In5GeS4 (I4/m)

In5GeS4 was built from Sc5GeS4 (I4/m) by replacing Sc by In.

We optimised the atoms and lattice with plane-wave r2SCAN in VASP, keeping the symmetry. For comparison we relaxed it with PBEsol (VASP) and the machine-learned potential SevenNet-l3i5.

Computing times, on virtual CPUs of a shared Intel Xeon server
Method | k-points | One run
r2SCAN (VASP) | 7×7×7 | 3.8 min on 8 CPUs
PBEsol (VASP) | 7×7×7 | 4.8 min on 2 CPUs
SevenNet-l3i5 | n/a | under 1 s on 1 CPU
One run is the wall time to compute the 10-atom cell from scratch, at fixed geometry with those k-points, plus any analysis of its bands, orbitals and charges, which differs between methods.

The formation energy's elemental references include the S8 molecule. Optical values are for the mean permittivity over polarisations, from direct transitions, broadened by 0.1 eV or more, and lack excitons, local fields and phonons. They have a k-mesh of their own (10×10×10), which can leave them a few per cent off. Free electrons have Gaussian fillings of 0.2 eV here, and an assumed damping of 0.1 eV. In tests on known metals, the reflectance of orange or red light was typically 5 points off, but up to 30 in coloured ones such as copper and gold. In tests on known crystals, the index and extinction at 193 nm were typically 0.1 off, and at times 0.6. The density of states is a broadened average over interpolated bands, and can be 20% or more from the value at the Fermi level itself.

{"space_group": "I4/m (No. 87)", "abc_angstrom": [8.944, 8.944, 5.605], "angles": [90, 90, 90], "sites": [["S", "8h", 0.3082, 0.0836, 0], ["In", "2a", 0, 0, 0], ["In", "8h", 0.2019, 0.4086, 0], ["Ge", "2b", 0, 0, 0.5]]}

Property | Method and value
Formation energy (eV/atom) | r2SCAN gives −0.486, PBEsol gives −0.395, SevenNet-l3i5 gives −0.358
Volume per atom (Å³) | r2SCAN gives 22.42, PBEsol gives 21.76, SevenNet-l3i5 gives 22.46
Reflectance at 589 nm (%) | r2SCAN gives 44.0, PBEsol gives 43.6
Refractive index at 589 nm | r2SCAN gives 2.57, PBEsol gives 2.86
Extinction coefficient at 193 nm | r2SCAN gives 2.00, PBEsol gives 2.01
Bulk modulus (GPa) | SevenNet-l3i5 gives 43
Density of states at E_F (states/eV per atom) | r2SCAN gives 0.24, PBEsol gives 0.26

It has no band gap in r2SCAN, and the states at the Fermi level are mainly In s and S p.

At 0 K, SevenNet-l3i5 finds no imaginary vibration in a supercell of 80 atoms.